Relaxed structures: HfZr3O8

In HfZr3O8, every Zr atom was replaced by Ti or Sn. Each began in the structure of HfZr3O8, and the atoms and the lattice relaxed within its symmetry.

HfZr3O8 (Pmmm), unstable to distortion according to a learned potential, relaxed in PBEsol (Quantum ESPRESSO):
{"group": "Pmmm", "cell": {"a": 3.577, "b": 5.058, "c": 7.154}, "sites": [["Hf", "1h", 0.5, 0.5, 0.5], ["O", "2m", 0, 0.2498, 0], ["O", "2n", 0, 0.2516, 0.5], ["O", "4v", 0.5, 0.2507, 0.2512], ["Zr", "1f", 0.5, 0.5, 0], ["Zr", "2q", 0, 0, 0.2506]]}

HfTi3O8 (Pmmm), unstable to distortion according to a learned potential, relaxed in PBEsol (Quantum ESPRESSO):
{"group": "Pmmm", "cell": {"a": 3.459, "b": 4.851, "c": 6.803}, "sites": [["Hf", "1h", 0.5, 0.5, 0.5], ["O", "2m", 0, 0.2529, 0], ["O", "2n", 0, 0.2411, 0.5], ["O", "4v", 0.5, 0.2448, 0.2404], ["Ti", "1f", 0.5, 0.5, 0], ["Ti", "2q", 0, 0, 0.2424]]}

HfSn3O8 (Pmmm), unstable to distortion according to a learned potential, relaxed in PBEsol (Quantum ESPRESSO):
{"group": "Pmmm", "cell": {"a": 3.547, "b": 5.078, "c": 7.269}, "sites": [["Hf", "1h", 0.5, 0.5, 0.5], ["O", "2m", 0, 0.2492, 0], ["O", "2n", 0, 0.2504, 0.5], ["O", "4v", 0.5, 0.2517, 0.2509], ["Sn", "1f", 0.5, 0.5, 0], ["Sn", "2q", 0, 0, 0.2499]]}

HfSn3O8 (Pmmm), held on the lattice of HfZr3O8, relaxed in PBEsol (Quantum ESPRESSO):
{"group": "Pmmm", "cell": {"a": 3.577, "b": 5.058, "c": 7.154}, "sites": [["Hf", "1h", 0.5, 0.5, 0.5], ["O", "2m", 0, 0.2502, 0], ["O", "2n", 0, 0.2512, 0.5], ["O", "4v", 0.5, 0.2506, 0.2505], ["Sn", "1f", 0.5, 0.5, 0], ["Sn", "2q", 0, 0, 0.2495]]}
